Relaxed structures: AgCuAsO4

One point defect at a time was put into AgCuAsO4: Ag-on-Cu antisite; Cu-on-Ag antisite; Li interstitial. The perfect cell has 28 atoms. Its lattice was held, and the atoms relaxed.

AgCuAsO4 (I-4), spin-polarized, relaxed in BEEF-vdW (VASP):
{"group": "I-4", "cell": {"a": 5.734, "c": 6.313}, "sites": [["Ag", "2a", 0, 0, 0], ["As", "2d", 0, 0.5, 0.75], ["Cu", "2b", 0, 0, 0.5], ["O", "8g", 0.1488, 0.297, 0.5973]]}

A neutral Ag-on-Cu antisite in AgCuAsO4 (I-4), 28-atom cell, spin-polarized, relaxed in r2SCAN (our DFT code):
{"group": "I-4", "cell": {"a": 8.014, "c": 11.783}, "sites": [["Ag", "2b", 0, 0, 0.5], ["Ag", "4e", 0, 0, 0.2549], ["Ag", "4f", 0, 0.5, 0.0028], ["As", "8g", 0.2417, 0.2429, 0.1289], ["Cu", "2a", 0, 0, 0], ["Cu", "2c", 0, 0.5, 0.25], ["Cu", "2d", 0, 0.5, 0.75], ["O", "8g", 0.066, 0.7814, 0.9487], ["O", "8g", 0.0725, 0.2729, 0.2138], ["O", "8g", 0.0791, 0.2791, 0.7043], ["O", "8g", 0.0889, 0.7548, 0.4576]]}

A neutral Ag-on-Cu antisite in AgCuAsO4 (I-4), 28-atom cell, spin-polarized, relaxed in PBEsol (our DFT code):
{"group": "I-4", "cell": {"a": 7.964, "c": 11.672}, "sites": [["Ag", "2b", 0, 0, 0.5], ["Ag", "4e", 0, 0, 0.2533], ["Ag", "4f", 0, 0.5, 0.0045], ["As", "8g", 0.2423, 0.2432, 0.1282], ["Cu", "2a", 0, 0, 0], ["Cu", "2c", 0, 0.5, 0.25], ["Cu", "2d", 0, 0.5, 0.75], ["O", "8g", 0.0649, 0.7762, 0.9529], ["O", "8g", 0.0699, 0.269, 0.2146], ["O", "8g", 0.0759, 0.2751, 0.7055], ["O", "8g", 0.0853, 0.7518, 0.4594]]}

A neutral Ag-on-Cu antisite in AgCuAsO4 (I-4), 28-atom cell, spin-polarized, relaxed in BEEF-vdW (VASP) (doubtful):
{"group": "I-4", "cell": {"a": 8.11, "c": 12.627}, "sites": [["Ag", "2b", 0, 0, 0.5], ["Ag", "4e", 0, 0, 0.2601], ["Ag", "4f", 0, 0.5, 0.0033], ["As", "8g", 0.2403, 0.2416, 0.13], ["Cu", "2a", 0, 0, 0], ["Cu", "2c", 0, 0.5, 0.25], ["Cu", "2d", 0, 0.5, 0.75], ["O", "8g", 0.0616, 0.7818, 0.9426], ["O", "8g", 0.0697, 0.2701, 0.2113], ["O", "8g", 0.0775, 0.2779, 0.7009], ["O", "8g", 0.0887, 0.7527, 0.4519]]}

A neutral Cu-on-Ag antisite in AgCuAsO4 (I-4), 28-atom cell, spin-polarized, relaxed in r2SCAN (our DFT code):
{"group": "I-4", "cell": {"a": 8.014, "c": 11.783}, "sites": [["Ag", "2b", 0, 0, 0.5], ["Ag", "2c", 0, 0.5, 0.25], ["Ag", "2d", 0, 0.5, 0.75], ["As", "8g", 0.2426, 0.7541, 0.1219], ["Cu", "2a", 0, 0, 0], ["Cu", "4e", 0, 0, 0.2553], ["Cu", "4f", 0, 0.5, 0.0045], ["O", "8g", 0.0715, 0.2547, 0.9615], ["O", "8g", 0.0751, 0.7791, 0.209], ["O", "8g", 0.0775, 0.7736, 0.6962], ["O", "8g", 0.0776, 0.2817, 0.4568]]}

A neutral Cu-on-Ag antisite in AgCuAsO4 (I-4), 28-atom cell, spin-polarized, relaxed in PBEsol (our DFT code):
{"group": "I-4", "cell": {"a": 7.964, "c": 11.672}, "sites": [["Ag", "2b", 0, 0, 0.5], ["Ag", "2c", 0, 0.5, 0.25], ["Ag", "2d", 0, 0.5, 0.75], ["As", "8g", 0.242, 0.7543, 0.1221], ["Cu", "2a", 0, 0, 0], ["Cu", "4e", 0, 0, 0.2557], ["Cu", "4f", 0, 0.5, 0.0058], ["O", "8g", 0.068, 0.2497, 0.9621], ["O", "8g", 0.0719, 0.7749, 0.2113], ["O", "8g", 0.0749, 0.7696, 0.6979], ["O", "8g", 0.075, 0.278, 0.4586]]}

A neutral Cu-on-Ag antisite in AgCuAsO4 (I-4), 28-atom cell, spin-polarized, relaxed in BEEF-vdW (VASP):
{"group": "I-4", "cell": {"a": 8.11, "c": 12.627}, "sites": [["Ag", "2b", 0, 0, 0.5], ["Ag", "2c", 0, 0.5, 0.25], ["Ag", "2d", 0, 0.5, 0.75], ["As", "8g", 0.2415, 0.7547, 0.1219], ["Cu", "2a", 0, 0, 0], ["Cu", "4e", 0, 0, 0.2569], ["Cu", "4f", 0, 0.5, 0.0075], ["O", "8g", 0.0701, 0.2505, 0.9582], ["O", "8g", 0.0728, 0.7774, 0.2053], ["O", "8g", 0.0757, 0.2805, 0.4527], ["O", "8g", 0.0758, 0.771, 0.6916]]}

A neutral Li interstitial in AgCuAsO4 (I-4), 28-atom cell, spin-polarized, relaxed in r2SCAN (our DFT code):
{"group": "I-4", "cell": {"a": 8.014, "c": 11.783}, "sites": [["Ag", "8g", 0.239, 0.2518, 0.3767], ["As", "4e", 0, 0, 0.2434], ["As", "4f", 0, 0.5, 0.5111], ["Cu", "8g", 0.2463, 0.7487, 0.3743], ["Li", "2d", 0, 0.5, 0.75], ["O", "8g", 0.0244, 0.1752, 0.1638], ["O", "8g", 0.0253, 0.6629, 0.897], ["O", "8g", 0.0267, 0.1733, 0.6753], ["O", "8g", 0.0288, 0.6733, 0.4318]]}

A neutral Li interstitial in AgCuAsO4 (I-4), 28-atom cell, spin-polarized, relaxed in PBEsol (our DFT code):
{"group": "I-4", "cell": {"a": 7.964, "c": 11.672}, "sites": [["Ag", "8g", 0.241, 0.2512, 0.3768], ["As", "4e", 0, 0, 0.2433], ["As", "4f", 0, 0.5, 0.5086], ["Cu", "8g", 0.2468, 0.7492, 0.3744], ["Li", "2d", 0, 0.5, 0.75], ["O", "8g", 0.0218, 0.1778, 0.162], ["O", "8g", 0.0222, 0.6654, 0.8972], ["O", "8g", 0.0236, 0.1762, 0.6737], ["O", "8g", 0.0253, 0.6764, 0.4278]]}

A neutral Li interstitial in AgCuAsO4 (I-4), 28-atom cell, spin-polarized, relaxed in BEEF-vdW (VASP):
{"group": "I-4", "cell": {"a": 8.11, "c": 12.627}, "sites": [["Ag", "8g", 0.2347, 0.2526, 0.3772], ["As", "4e", 0, 0, 0.2429], ["As", "4f", 0, 0.5, 0.5178], ["Cu", "8g", 0.2441, 0.7472, 0.3751], ["Li", "2d", 0, 0.5, 0.75], ["O", "8g", 0.0228, 0.1777, 0.1676], ["O", "8g", 0.0245, 0.6637, 0.8941], ["O", "8g", 0.0264, 0.1747, 0.6796], ["O", "8g", 0.0293, 0.6747, 0.4417]]}
